Crystal record: TeAsF (P3m1)

TeAsF was derived from TeAsCl (P3m1) by replacing Cl by F.

We optimised the atoms and lattice with plane-wave HSE06+D3 in VASP, keeping the symmetry. We then ran RPA@r2SCAN (VASP) on the result. For comparison we relaxed it with r2SCAN+D3(BJ) (our DFT code).

Computing times, on virtual CPUs of a shared AMD EPYC server
Method | k-points | One run
HSE06+D3 (VASP) | 5×5×3 | not given
r2SCAN+D3(BJ) (our DFT code) | 9×9×5 | 23 s on 1 CPU
r2SCAN (VASP) | 9×9×5 | not given
DD-r2SCANH (our DFT code) | 5×5×3 | 27 s on 1 CPU
RPA@r2SCAN (VASP) | n/a | not given
One run is the wall time to compute the 3-atom cell from scratch, at fixed geometry with those k-points, plus any analysis of its bands, orbitals and charges, which differs between methods. One run of DD-r2SCANH (our DFT code) leaves out the run for its permittivity. Semilocal runs correct the energies, forces and stresses of HSE06+D3 (VASP) for a coarse k-mesh, and a single run's time leaves them out. The RPA's time for a cell covers about twenty starts of its program, on the primitive cell and several k-meshes, which count as one run.

A machine-learned potential finds that this structure, once disturbed, distorts and gains at least 7 meV per atom. Spin-orbit coupling is left out of the properties listed below, though the crystal holds Te. The RPA's numerical error is about 5 meV per atom in a crystal with a clear gap and 15 in one without, or at times three times that, so it doesn't resolve smaller differences. HSE06+D3 (VASP): In tests on layered crystals, this functional mostly had a layer's own lattice within 1%, but put the layers 2 to 3% too far apart. The HSE06+D3 k-mesh is coarse, which can put its gap about 0.05 eV off.

data_TeAsF
_symmetry_space_group_name_H-M 'P3m1'
_symmetry_Int_Tables_number 156
_cell_length_a 3.77
_cell_length_b 3.77
_cell_length_c 5.2
_cell_angle_alpha 90
_cell_angle_beta 90
_cell_angle_gamma 120
loop_
_atom_site_label
_atom_site_fract_x
_atom_site_fract_y
_atom_site_fract_z
F1 0.6667 0.3333 0.7656
As1 0 0 0.9645
Te1 0.3333 0.6667 0.2713

Property | HSE06+D3 | r2SCAN+D3(BJ) | RPA@r2SCAN
Band gap (eV) | 1.97 | 1.05 | n/a
Formation energy (eV/atom) | n/a | −0.835 | −0.770
Volume per atom (Å³) | 21.34 | 20.79 | n/a
Harmonic-mean electron mass (m_e) | n/a | 0.123 | n/a

In HSE06+D3 the gap is nearly direct. BEEF-vdW in the program VASP disagrees on the volume per atom, giving 23.13 Å³. The cohesive energies that follow leave out zero-point motion and spin-orbit coupling. Auxiliary-field quantum Monte Carlo (AFQMC, in our DFT code with VASP) gives a cohesive energy of 2.87 ± 0.05 eV/atom at the HSE06+D3 geometry, while PBEsol gives 3.34, r2SCAN gives 2.83, Hartree-Fock gives 0.66 and the RPA on Hartree-Fock's orbitals gives 2.30.

At 0 K, HSE06+D3 finds it unstable, with imaginary vibration at the zone centre (down to 55i cm⁻¹), though rVV10 in the program VASP finds no imaginary vibration at the zone centre.